Relaxed structures: Tl2O2ClBr

Sheets with different numbers of (001) layers were taken from layered Tl2O2ClBr, stacked as in the bulk. Indices refer to the conventional cell of the ordered crystal (Pmm2). Each sheet stands free in vacuum, and its atoms and in-plane lattice relaxed.

Tl2O2ClBr (Pmm2), relaxed in rVV10 (our DFT code):
{"group": "Pmm2", "cell": {"a": 3.822, "b": 4.256, "c": 8.376}, "sites": [["Br", "1b", 0, 0.5, 0.4979], ["Cl", "1c", 0.5, 0, 0.7691], ["O", "1b", 0, 0.5, 0.0818], ["O", "1c", 0.5, 0, 0.1643], ["Tl", "1a", 0, 0, 0.9927], ["Tl", "1d", 0.5, 0.5, 0.2561]]}

A sheet of Tl2O2ClBr (Pmm2), 1 layer, relaxed in HSE06+D3 (VASP):
6
Lattice="4.1476 0 0 0 3.7179 0 0 0 19.1046" pbc="T T F"
Br 2.074 0 6.574
Tl 2.074 1.859 8.562
O 0 1.859 9.287
O 2.074 0 9.986
Tl 0 0 10.708
Cl 0 1.859 12.525

A sheet of Tl2O2ClBr (Pmm2), 1 layer, relaxed in rVV10 (our DFT code):
6
Lattice="4.2559 0 0 0 3.7982 0 0 0 19.1046" pbc="T T F"
Br 2.128 0 6.48
Tl 2.128 1.899 8.528
O 0 1.899 9.289
O 2.128 0 9.984
Tl 0 0 10.745
Cl 0 1.899 12.614

A sheet of Tl2O2ClBr (Pmm2), 1 layer, relaxed in r2SCAN+D3(BJ) (our DFT code):
6
Lattice="4.1901 0 0 0 3.7262 0 0 0 19.1046" pbc="T T F"
Br 2.095 0 6.558
Tl 2.095 1.863 8.563
O 0 1.863 9.289
O 2.095 0 9.983
Tl 0 0 10.707
Cl 0 1.863 12.541

A sheet of Tl2O2ClBr (Pmm2), 2 layers, relaxed in HSE06+D3 (VASP):
12
Lattice="4.1462 0 0 0 3.7245 0 0 0 27.4805" pbc="T T F"
Br 2.073 0 6.407
Tl 2.073 1.862 8.392
O 0 1.862 9.116
O 2.073 0 9.815
Tl 0 0 10.536
Cl 0 1.862 12.345
Br 2.073 0 15.129
Tl 2.073 1.862 17.109
O 0 1.862 17.834
O 2.073 0 18.532
Tl 0 0 19.254
Cl 0 1.862 21.068

A sheet of Tl2O2ClBr (Pmm2), 2 layers, relaxed in rVV10 (our DFT code):
12
Lattice="4.2555 0 0 0 3.8088 0 0 0 27.4805" pbc="T T F"
Br 2.128 0 6.464
Tl 2.128 1.904 8.51
O 0 1.904 9.27
O 2.128 0 9.964
Tl 0 0 10.722
Cl 0 1.904 12.588
Br 2.128 0 14.885
Tl 2.128 1.904 16.926
O 0 1.904 17.686
O 2.128 0 18.379
Tl 0 0 19.139
Cl 0 1.904 21.006

A sheet of Tl2O2ClBr (Pmm2), 2 layers, relaxed in r2SCAN+D3(BJ) (our DFT code):
12
Lattice="4.1897 0 0 0 3.7315 0 0 0 27.4805" pbc="T T F"
Br 2.095 0 6.515
Tl 2.095 1.866 8.518
O 0 1.866 9.243
O 2.095 0 9.937
Tl 0 0 10.658
Cl 0 1.866 12.488
Br 2.095 0 14.988
Tl 2.095 1.866 16.986
O 0 1.866 17.711
O 2.095 0 18.404
Tl 0 0 19.127
Cl 0 1.866 20.96

A sheet of Tl2O2ClBr (Pmm2), 3 layers, relaxed in HSE06+D3 (VASP):
18
Lattice="4.1464 0 0 0 3.7233 0 0 0 35.8564" pbc="T T F"
Br 2.073 0 6.233
Tl 2.073 1.862 8.218
O 0 1.862 8.943
O 2.073 0 9.641
Tl 0 0 10.362
Cl 0 1.862 12.171
Br 2.073 0 14.96
Tl 2.073 1.862 16.94
O 0 1.862 17.663
O 2.073 0 18.362
Tl 0 0 19.082
Cl 0 1.862 20.892
Br 2.073 0 23.678
Tl 2.073 1.862 25.659
O 0 1.862 26.384
O 2.073 0 27.081
Tl 0 0 27.803
Cl 0 1.862 29.617

A sheet of Tl2O2ClBr (Pmm2), 3 layers, relaxed in rVV10 (our DFT code):
18
Lattice="4.2558 0 0 0 3.813 0 0 0 35.8564" pbc="T T F"
Br 2.128 0 6.46
Tl 2.128 1.907 8.504
O 0 1.907 9.265
O 2.128 0 9.958
Tl 0 0 10.715
Cl 0 1.907 12.58
Br 2.128 0 14.868
Tl 2.128 1.907 16.907
O 0 1.907 17.666
O 2.128 0 18.36
Tl 0 0 19.116
Cl 0 1.907 20.981
Br 2.128 0 23.269
Tl 2.128 1.907 25.308
O 0 1.907 26.068
O 2.128 0 26.759
Tl 0 0 27.52
Cl 0 1.907 29.385

A sheet of Tl2O2ClBr (Pmm2), 3 layers, relaxed in r2SCAN+D3(BJ) (our DFT code):
18
Lattice="4.1911 0 0 0 3.7344 0 0 0 35.8564" pbc="T T F"
Br 2.096 0 6.51
Tl 2.096 1.867 8.512
O 0 1.867 9.236
O 2.096 0 9.93
Tl 0 0 10.649
Cl 0 1.867 12.477
Br 2.096 0 14.948
Tl 2.096 1.867 16.943
O 0 1.867 17.665
O 2.096 0 18.359
Tl 0 0 19.078
Cl 0 1.867 20.905
Br 2.096 0 23.375
Tl 2.096 1.867 25.371
O 0 1.867 26.094
O 2.096 0 26.787
Tl 0 0 27.509
Cl 0 1.867 29.341
